Computed properties of MgZn2SnSe4 (I-42m)

MgZn2SnSe4 was modelled from Cd3SnSe4 (I-42m) by replacing Cd by Zn, then replacing 33.3% of the Zn by Mg in an ordered pattern.

Structure relaxed by PBEsol in the program VASP. Relaxed separately: the hybrid HSE06 (VASP) and the machine-learned potential PET-OMAD-S.

Computing times, on virtual CPUs of a shared Intel Xeon server
Method | k-points | One run
PBEsol (VASP) | 6×6×6 | not given
r2SCAN (GPAW) | 6×6×6 | 8.2 min on 8 CPUs
SCAN+rVV10 (VASP) | 6×6×6 | not given
DSH (VASP) | 4×4×4 | not given
HSE06 (VASP) | 3×3×3 | not given
PET-OMAD-S | n/a | under 1 s on 1 CPU
One run is the wall time to compute the 8-atom cell from scratch, at fixed geometry with those k-points, plus any analysis of its bands, orbitals and charges, which differs between methods. One run of DSH (VASP) leaves out the run for its permittivity. Semilocal runs correct the energies, forces and stresses of HSE06 (VASP) for a coarse k-mesh, and a single run's time leaves them out.

A machine-learned potential finds that this structure, once disturbed, distorts and gains at least 7 meV per atom. The HSE06 k-mesh is coarse, which can put its gap about 0.05 eV off.

The crystal is tetragonal (I-42m). Its primitive cell in JSON:
{"lattice_angstrom": [[-2.9528, 2.9528, 6.105], [2.9528, -2.9528, 6.105], [2.9528, 2.9528, -6.105]], "species": ["Se", "Se", "Se", "Se", "Mg", "Zn", "Zn", "Sn"], "fractional": [[0.9138, 0.3699, 0.0], [0.6301, 0.6301, 0.5439], [0.3699, 0.9138, 0.0], [0.0862, 0.0862, 0.4561], [0.0, 0.0, 0.0], [0.25, 0.75, 0.5], [0.75, 0.25, 0.5], [0.5, 0.5, 0.0]]}

Mg has 4 Se at 2.57 Å; Zn has 4 Se at 2.48 Å; Sn has 4 Se at 2.86 Å.

Property | PBEsol | HSE06 | PET-OMAD-S
Band gap (eV) | 0.67 | 1.39 | n/a
Formation energy (eV/atom) | −0.596 | −0.747 | −0.608
Volume per atom (Å³) | 26.61 | 27.29 | 26.60
Mean static permittivity | 12.1 | n/a | n/a
Harmonic-mean electron mass (m_e) | 0.308 | 0.370 | n/a
Harmonic-mean hole mass (m_e) | 0.69 | 0.68 | n/a

In PBEsol the gap is indirect; the valence edge is mainly Se p and Sn s.

At 0 K, PBEsol finds it unstable against strain.